Crystal record: V2TaNbSe8 (C2/m)

This crystal was modelled from V2TaNbO8 (C2/m; itself made from VNbO4 by substitution) by replacing O by Se.

Method
LDA: plane-wave DFT (VASP), gave the structure

Computing times, on virtual CPUs of a shared server
Method | k-points | One run
LDA (VASP) | 5×5×6 | 2.3 min on 4 CPUs
r2SCAN (VASP) | 5×5×6 | 2.9 min on 8 CPUs
One run is the wall time to compute the 12-atom cell from scratch, at fixed geometry with those k-points, plus any analysis of its bands, orbitals and charges, which differs between methods.

The density of states is a broadened average over interpolated bands, and can be 20% or more from the value at the Fermi level itself.

Structure
{"space_group": "C2/m (No. 12)", "abc_angstrom": [11.08, 6.631, 6.32], "angles": [90, 90.42, 90], "sites": [["Se", "4i", 0.3878, 0, 0.1446], ["Se", "8j", 0.1453, 0.2504, 0.3394], ["Se", "4i", 0.1123, 0, 0.8568], ["V", "4e", 0.25, 0.25, 0], ["Nb", "2c", 0, 0, 0.5], ["Ta", "2d", 0, 0.5, 0.5]]}

Properties
Formation energy (eV/atom): LDA gives −0.658
Volume per atom (Å³): LDA gives 19.35
Density of states within 0.4 eV of E_F (states/eV per atom): LDA gives 0.76

It has no band gap in LDA. Local-orbital optB88-vdW in the program SIESTA disagrees on the volume per atom, giving 21.13 Å³.